Relaxed structures: RuCoNiAl6

Biaxial strain was applied to RuCoNiAl6 in the (0001) plane. Positive strain is tensile. Indices refer to the conventional cell of the ordered crystal (P-3m1). The atoms and the rest of the lattice relaxed, so that the only stress is the imposed one.

RuCoNiAl6 (P-3m1), relaxed in PBEsol (VASP):
{"group": "P-3m1", "cell": {"a": 4.02, "c": 19.731}, "sites": [["Al", "2c", 0, 0, 0.1201], ["Al", "2c", 0, 0, 0.367], ["Al", "2d", "1/3", "2/3", 0.0416], ["Al", "2d", "1/3", "2/3", 0.2845], ["Al", "2d", "1/3", "2/3", 0.5425], ["Al", "2d", "1/3", "2/3", 0.797], ["Co", "2d", "1/3", "2/3", 0.919], ["Ni", "2c", 0, 0, 0.2436], ["Ru", "2d", "1/3", "2/3", 0.4137]]}

RuCoNiAl6 (P-3m1), -1% biaxial strain in the (0001) plane, relaxed in PBEsol (VASP):
{"group": "P-3m1", "cell": {"a": 3.98, "c": 19.944}, "sites": [["Al", "2c", 0, 0, 0.1206], ["Al", "2c", 0, 0, 0.3659], ["Al", "2d", "1/3", "2/3", 0.0407], ["Al", "2d", "1/3", "2/3", 0.2847], ["Al", "2d", "1/3", "2/3", 0.5412], ["Al", "2d", "1/3", "2/3", 0.798], ["Co", "2d", "1/3", "2/3", 0.9191], ["Ni", "2c", 0, 0, 0.2433], ["Ru", "2d", "1/3", "2/3", 0.4132]]}

RuCoNiAl6 (P-3m1), +1% biaxial strain in the (0001) plane, relaxed in PBEsol (VASP):
{"group": "P-3m1", "cell": {"a": 4.06, "c": 19.53}, "sites": [["Al", "2c", 0, 0, 0.1195], ["Al", "2c", 0, 0, 0.3681], ["Al", "2d", "1/3", "2/3", 0.0426], ["Al", "2d", "1/3", "2/3", 0.284], ["Al", "2d", "1/3", "2/3", 0.5436], ["Al", "2d", "1/3", "2/3", 0.7962], ["Co", "2d", "1/3", "2/3", 0.9191], ["Ni", "2c", 0, 0, 0.2439], ["Ru", "2d", "1/3", "2/3", 0.414]]}

RuCoNiAl6 (P-3m1), +2% biaxial strain in the (0001) plane, relaxed in PBEsol (VASP):
{"group": "P-3m1", "cell": {"a": 4.1, "c": 19.34}, "sites": [["Al", "2c", 0, 0, 0.1187], ["Al", "2c", 0, 0, 0.3692], ["Al", "2d", "1/3", "2/3", 0.0436], ["Al", "2d", "1/3", "2/3", 0.2837], ["Al", "2d", "1/3", "2/3", 0.5448], ["Al", "2d", "1/3", "2/3", 0.7954], ["Co", "2d", "1/3", "2/3", 0.9192], ["Ni", "2c", 0, 0, 0.2441], ["Ru", "2d", "1/3", "2/3", 0.4145]]}

RuCoNiAl6 (P-3m1), +2% biaxial strain in the (0001) plane, other dimensions held, relaxed in PBEsol (VASP):
{"group": "P-3m1", "cell": {"a": 4.1, "c": 19.731}, "sites": [["Al", "2c", 0, 0, 0.1195], ["Al", "2c", 0, 0, 0.3687], ["Al", "2d", "1/3", "2/3", 0.0425], ["Al", "2d", "1/3", "2/3", 0.2846], ["Al", "2d", "1/3", "2/3", 0.5436], ["Al", "2d", "1/3", "2/3", 0.7962], ["Co", "2d", "1/3", "2/3", 0.9189], ["Ni", "2c", 0, 0, 0.2442], ["Ru", "2d", "1/3", "2/3", 0.4142]]}
